Nb6As5P (C2)

Nb6As5P was derived from NbP (I41md) by replacing 83.3% of the P by As in an ordered pattern.

The geometry is from PBEsol (VASP, 450 eV cutoff) under symmetry constraints. Values from the machine-learned potential PET-OMAD-S and r2SCAN (VASP) follow a separate relaxation.

Computing times, on virtual CPUs of a shared server
Method | k-points | One run
PBEsol (VASP) | 6×6×3 | 4.5 min on 1 CPU
r2SCAN (VASP) | 6×6×3 | 4.4 min on 2 CPUs
PET-OMAD-S | n/a | under 1 s on 1 CPU
One run is the wall time to compute the 12-atom cell from scratch, at fixed geometry with those k-points, plus any analysis of its bands, orbitals and charges, which differs between methods.

The formation energy's elemental references include orthorhombic P.

Property | Method and value
Formation energy (eV/atom) | PBEsol gives −0.805, PET-OMAD-S gives −0.797, r2SCAN gives −0.825
Volume per atom (Å³) | PBEsol gives 16.87, PET-OMAD-S gives 16.94, r2SCAN gives 17.46
Bulk modulus (GPa) | PBEsol gives 182, PET-OMAD-S gives 160
Shear modulus (GPa) | PBEsol gives 101, PET-OMAD-S gives 78
Debye temperature from elasticity (K) | PBEsol gives 461, PET-OMAD-S gives 407
Highest TO phonon at Γ (cm⁻¹) | PBEsol gives 365, PET-OMAD-S gives 349

It has no band gap in PBEsol.

At 0 K, PBEsol finds no imaginary vibration at the zone centre.

The crystal is monoclinic (C2). Its primitive cell in extended XYZ format, in Å:
12
Lattice="-6.2511 0.0041 0.0013 4.3802 4.4599 0.0013 0.9252 -2.2074 -7.2585" pbc="T T T"
As -5.369 0.374 0.001
As -0.064 2.589 -2.426
As 0.856 0.396 -4.83
As -2.265 0.397 -6.063
As -2.251 0.363 -1.193
P 3.057 2.608 -3.628
Nb -0.922 2.238 0.001
Nb -0.014 -0.028 -2.434
Nb -0.976 2.267 -4.822
Nb 2.195 2.267 -6.001
Nb 2.21 2.233 -1.255
Nb -3.101 0.027 -3.628